Tetragonal SrMg2Ag4 from first principles

This crystal was derived from BaMg2Ag4 (I4/mmm) by replacing Ba by Ca, then replacing Ca by Sr.

VASP relaxed the cell in r2SCAN, with PBE PAW potentials (Mg, Sr_sv, Ag), a 450 eV cutoff, Gaussian smearing of 0.1 eV. That geometry also served for the hybrid HSE06 (VASP). A copy was also relaxed with PBEsol (VASP) and the machine-learned potential PET-OMat-S.

Computing times, on virtual CPUs of a shared Intel Xeon server
Method | k-points | One run
r2SCAN (VASP) | 8×8×8 | not given
r2SCAN (GPAW) | 8×8×8 | 1.9 min on 8 CPUs
PBEsol (VASP) | 8×8×8 | not given
r2SCAN+D3(BJ) (VASP) | 8×8×8 | not given
HSE06 (VASP) | 6×6×6 | not given
PET-OMat-S | n/a | under 1 s on 1 CPU
One run is the wall time to compute the 7-atom cell from scratch, at fixed geometry with those k-points, plus any analysis of its bands, orbitals and charges, which differs between methods. HSE06 (VASP) takes its exact exchange from every second k-point along each axis.

HSE06 tends to make a metal's bands too wide and its moments too large, so a GGA is often nearer to measurement. The density of states is a broadened average over interpolated bands, and can be 20% or more from the value at the Fermi level itself. The k-mesh alone can make changes of about 3% in the density of states, so its trend here is hardly resolved.

Property | r2SCAN | HSE06 | PBEsol | PET-OMat-S
Formation energy (eV/atom) | −0.234 | n/a | −0.242 | −0.267
Volume per atom (Å³) | 21.26 | n/a | 20.65 | 21.90
Bulk modulus (GPa) | n/a | n/a | n/a | 53
Density of states at E_F (states/eV per atom) | 0.33 | 0.22 | 0.34 | n/a

It has no band gap in r2SCAN, and the states at the Fermi level are mainly Ag p and Ag d. It has none in HSE06 either. With 11×11×11 k-points in place of 8×8×8, r2SCAN gives a density of states at E_F of 0.37 states/eV per atom.

At 0 K, PET-OMat-S finds no imaginary vibration in a supercell of 56 atoms.

{"space_group": "I4/mmm (No. 139)", "abc_angstrom": [7.234, 7.234, 5.688], "angles": [90, 90, 90], "sites": [["Mg", "4d", 0, 0.5, 0.25], ["Ag", "8h", 0.3067, 0.3067, 0], ["Sr", "2a", 0, 0, 0]]}